Relaxed structures: Cu3PS4

The amount of Sb in Cu3PS4 was varied, by putting it in place of one S atom (site 2 of 3) in cells of 64, 32 and 16 atoms. In each cell the atoms and the lattice relaxed.

Cu3PS4 (Pmn21), relaxed in HISS:
{"group": "Pmn2_1", "cell": {"a": 7.277, "b": 6.33, "c": 6.069}, "sites": [["Cu", "2a", 0, 0.8518, 0.0013], ["Cu", "4b", 0.2463, 0.6773, 0.5103], ["P", "2a", 0, 0.1763, 0.4997], ["S", "2a", 0, 0.1817, 0.8376], ["S", "2a", 0, 0.873, 0.3826], ["S", "4b", 0.2309, 0.3295, 0.3877]]}

Sb substituting for S (site 2 of 3) in Cu3PS4 (Pmn21), 3.12% Sb, spin-polarized, relaxed in r2SCAN:
64
Lattice="7.2229 6.3305 6.0853 -7.2229 6.3305 6.0853 -7.2229 -6.321 6.0754" pbc="T T T"
S -1.726 2.112 2.258
S 1.726 2.112 2.258
P 0 1.105 2.958
S -3.626 0.831 5.301
S -5.336 -2.065 5.366
Sb 0 1.221 5.396
S -5.321 4.225 5.37
S -1.928 4.241 5.392
S 1.928 4.241 5.392
Cu -5.405 -4.235 6.087
P -3.608 -1.124 6.078
Cu -7.223 -0.92 6.116
Cu -5.366 2.058 6.138
P -3.633 5.258 6.077
P 3.633 5.258 6.077
Cu 0 5.364 6.091
Cu -2.137 2.164 6.299
Cu 2.137 2.164 6.299
S -3.616 -1.123 8.162
S -3.631 5.202 8.165
S 3.631 5.202 8.165
S -7.223 5.47 8.307
S -7.223 -0.859 8.399
S -8.929 2.107 8.413
S -5.517 2.107 8.413
S 0 5.493 8.381
S -1.715 8.427 8.417
S 1.715 8.427 8.417
S -1.735 2.129 8.52
S 1.735 2.129 8.52
Cu -10.808 0.953 9.129
Cu -3.638 0.953 9.129
P -7.223 1.097 9.114
P 0 1.087 9.14
Cu -3.63 7.293 9.097
Cu 3.63 7.293 9.097
P 0 7.443 9.125
Cu -9.012 -2.08 9.188
Cu -5.433 -2.08 9.188
Cu -8.975 4.283 9.182
Cu -5.47 4.283 9.182
Cu -1.784 4.326 9.186
Cu 1.784 4.326 9.186
S -7.223 1.122 11.203
S 0 1.126 11.219
S 0 7.485 11.215
S -10.848 0.877 11.414
S -3.597 0.877 11.414
S -3.597 7.161 11.386
S -9.14 4.176 11.452
S -5.306 4.176 11.452
S -1.887 4.265 11.451
S -1.902 10.555 11.455
Cu 0 11.684 12.139
Cu -9.052 2.027 12.23
Cu -5.394 2.027 12.23
Cu -1.818 2.095 12.173
Cu -7.223 5.2 12.231
P -3.615 5.206 12.164
Cu -1.857 8.388 12.223
S -3.607 5.207 14.248
S -7.223 5.449 14.541
Cu -9.038 4.261 15.268
Cu -5.408 4.261 15.268

Sb substituting for S (site 2 of 3) in Cu3PS4 (Pmn21), 3.12% Sb, spin-polarized, relaxed in PBEsol (doubtful):
64
Lattice="7.1533 6.2837 6.0387 -7.1533 6.2837 6.0387 -7.1533 -6.2706 6.025" pbc="T T T"
S -1.728 2.106 2.234
S 1.728 2.106 2.234
P 0 1.095 2.947
S -3.595 0.839 5.234
S -5.31 -2.056 5.318
S -5.288 4.183 5.324
S -1.884 4.18 5.348
S 1.884 4.18 5.348
Sb 0 1.241 5.379
Cu -5.357 -4.2 6.033
P -3.575 -1.115 6.032
P -3.593 5.224 6.027
P 3.593 5.224 6.027
Cu 0 5.304 6.033
Cu -7.153 -0.903 6.064
Cu -5.297 2.042 6.089
Cu -2.146 2.143 6.261
Cu 2.146 2.143 6.261
S -3.587 -1.11 8.125
S -3.597 5.164 8.124
S 3.597 5.164 8.124
S -7.153 5.411 8.24
S -7.153 -0.874 8.322
S -8.863 2.106 8.341
S -5.443 2.106 8.341
S 0 5.435 8.3
S -1.72 8.378 8.345
S 1.72 8.378 8.345
S -1.743 2.133 8.455
S 1.743 2.133 8.455
P -7.153 1.087 9.04
Cu -3.593 7.242 9.011
Cu 3.593 7.242 9.011
Cu -8.921 -2.066 9.119
Cu -5.386 -2.066 9.119
Cu -10.702 0.95 9.054
Cu -3.604 0.95 9.054
P 0 1.078 9.061
Cu -8.889 4.25 9.111
Cu -5.418 4.25 9.111
Cu -1.764 4.303 9.116
Cu 1.764 4.303 9.116
P 0 7.388 9.054
S -7.153 1.102 11.139
S 0 1.111 11.148
S 0 7.442 11.16
S -10.744 0.902 11.313
S -3.563 0.902 11.313
S -3.558 7.123 11.272
S -9.025 4.143 11.356
S -5.282 4.143 11.356
S -1.843 4.228 11.357
S -1.865 10.467 11.362
Cu 0 11.591 12.044
Cu -8.96 2.019 12.13
Cu -5.346 2.019 12.13
Cu -1.796 2.084 12.072
Cu -7.153 5.167 12.143
P -3.579 5.168 12.071
Cu -1.857 8.326 12.128
S -3.566 5.174 14.163
S -7.153 5.385 14.414
Cu -8.952 4.233 15.149
Cu -5.354 4.233 15.149

Sb substituting for S (site 2 of 3) in Cu3PS4 (Pmn21), 3.12% Sb, spin-polarized, relaxed in HISS:
64
Lattice="7.2732 6.3699 6.1234 -7.2732 6.3699 6.1234 -7.2732 -6.3587 6.1117" pbc="T T T"
S -1.694 2.106 2.284
S 1.694 2.106 2.284
P 0 1.118 2.955
S -5.326 -2.056 5.414
S -3.627 0.787 5.362
Sb 0 1.232 5.383
S -5.316 4.266 5.421
S -1.982 4.291 5.443
S 1.982 4.291 5.443
Cu -5.429 -4.267 6.123
P -3.627 -1.134 6.109
Cu -7.273 -0.905 6.147
P -3.661 5.273 6.111
P 3.661 5.273 6.111
Cu 0 5.426 6.122
Cu -5.407 2.059 6.176
Cu -2.136 2.182 6.357
Cu 2.136 2.182 6.357
S -3.638 -1.147 8.161
S -3.655 5.215 8.167
S 3.655 5.215 8.167
S -7.273 5.555 8.361
S -7.273 -0.806 8.467
S -8.948 2.101 8.482
S -5.598 2.101 8.482
S 0 5.582 8.453
S -1.683 8.462 8.492
S 1.683 8.462 8.492
S -1.695 2.12 8.595
S 1.695 2.12 8.595
Cu -3.664 7.313 9.149
Cu 3.664 7.313 9.149
Cu -9.071 -2.087 9.241
Cu -5.475 -2.087 9.241
Cu -10.879 0.932 9.18
Cu -3.668 0.932 9.18
P -7.273 1.117 9.168
P 0 1.111 9.205
Cu -9.031 4.323 9.238
Cu -5.516 4.323 9.238
Cu -1.793 4.365 9.243
Cu 1.793 4.365 9.242
P 0 7.499 9.179
S -7.273 1.157 11.225
S 0 7.546 11.234
S 0 1.154 11.252
S -10.922 0.825 11.499
S -3.625 0.825 11.499
S -9.249 4.22 11.543
S -5.298 4.22 11.543
S -1.948 4.313 11.537
S -3.646 7.157 11.486
S -1.957 10.636 11.545
Cu -1.844 2.103 12.246
P -3.647 5.235 12.233
Cu 0 11.775 12.201
Cu -9.124 2.029 12.31
Cu -5.423 2.029 12.31
Cu -7.273 5.259 12.295
Cu -1.866 8.429 12.299
S -3.636 5.223 14.285
S -7.273 5.551 14.651
Cu -9.095 4.301 15.362
Cu -5.452 4.301 15.362

Sb substituting for S (site 2 of 3) in Cu3PS4 (Pmn21), 6.25% Sb, relaxed in r2SCAN:
32
Lattice="0 6.3644 6.1294 0 -6.3473 6.1114 7.2313 0.0086 6.1204" pbc="T T T"
S 0 -0.853 2.219
P 0 1.114 2.964
S 0 -5.233 5.161
S 3.588 0.851 5.33
S 1.896 -2.116 5.394
Sb 0 1.246 5.413
Cu 1.87 -4.298 6.098
P 3.593 -1.091 6.111
Cu 0 5.378 6.083
Cu 0 -1.1 6.216
Cu 2.102 2.185 6.353
S 3.609 -1.121 8.203
S 3.623 5.235 8.212
S 1.727 -4.232 8.36
S 5.504 2.123 8.369
S 0 -0.886 8.53
S 1.737 2.142 8.584
Cu 3.574 -5.388 9.142
Cu 1.825 -2.111 9.241
Cu 5.474 -2 9.238
Cu 3.658 0.968 9.151
P 0 1.091 9.198
Cu 1.757 4.356 9.246
Cu 5.407 4.245 9.25
S 1.941 -2.102 11.527
S 5.335 -2.107 11.514
S 3.643 0.859 11.451
S 5.29 4.254 11.536
Cu 5.362 -4.29 12.218
P 3.639 -1.083 12.232
Cu 5.13 2.193 12.473
S 5.494 2.151 14.704

Sb substituting for S (site 2 of 3) in Cu3PS4 (Pmn21), 6.25% Sb, relaxed in PBEsol:
32
Lattice="0 6.3182 6.082 0 -6.2974 6.0603 7.1561 0.0104 6.0712" pbc="T T T"
S 0 -0.864 2.189
P 0 1.106 2.942
S 0 -5.198 5.141
S 1.852 -2.101 5.343
S 3.547 0.862 5.264
Sb 0 1.26 5.389
Cu 1.859 -4.26 6.038
Cu 0 5.328 6.025
P 3.561 -1.08 6.06
Cu 0 -1.09 6.175
Cu 2.111 2.171 6.327
S 3.568 -1.112 8.162
S 3.588 5.196 8.173
S 1.728 -4.186 8.279
S 5.429 2.121 8.29
S 0 -0.905 8.45
S 1.742 2.149 8.523
Cu 3.533 -5.345 9.051
Cu 3.623 0.963 9.062
P 0 1.079 9.122
Cu 1.801 -2.1 9.171
Cu 5.416 -1.971 9.165
Cu 5.355 4.207 9.182
Cu 1.74 4.336 9.176
S 3.609 0.872 11.335
S 1.893 -2.109 11.43
S 5.304 -2.091 11.414
S 5.263 4.199 11.44
Cu 5.297 -4.249 12.109
P 3.595 -1.07 12.131
Cu 5.045 2.181 12.398
S 5.414 2.159 14.595

Sb substituting for S (site 2 of 3) in Cu3PS4 (Pmn21), 12.5% Sb, relaxed in r2SCAN:
16
Lattice="0 -0.0153 -6.2027 0 -6.4418 -0.016 -7.1931 0 0" pbc="T T T"
Cu -5.024 -4.271 -6.083
Cu -2.17 -4.271 -6.083
Cu 0 -1.167 -6.146
S -3.597 -1.152 -4.118
S 0 -0.901 -3.858
S -5.451 -4.278 -3.842
S -1.742 -4.278 -3.842
Cu -3.597 -5.486 -3.216
P 0 -5.341 -3.189
Cu -5.415 -2.109 -3.033
Cu -1.778 -2.109 -3.033
S -3.597 -5.62 -0.897
Sb 0 -5.229 -0.719
S -5.276 -2.165 -0.732
S -1.917 -2.165 -0.732
P -3.597 -1.117 -0.012

Sb substituting for S (site 2 of 3) in Cu3PS4 (Pmn21), 12.5% Sb, relaxed in PBEsol:
16
Lattice="0 -0.0156 -6.1506 0 -6.3981 -0.0163 -7.11 0 0" pbc="T T T"
Cu 0 -1.171 -6.09
Cu -4.933 -4.231 -6.021
Cu -2.177 -4.231 -6.021
S -3.555 -1.151 -4.056
S -5.368 -4.232 -3.812
S -1.742 -4.232 -3.812
S 0 -0.916 -3.835
Cu -3.555 -5.455 -3.212
P 0 -5.308 -3.16
Cu -5.353 -2.095 -3.004
Cu -1.757 -2.095 -3.004
S -3.555 -5.572 -0.923
Sb 0 -5.183 -0.689
S -5.242 -2.165 -0.735
S -1.868 -2.165 -0.735
P -3.555 -1.107 -0.015
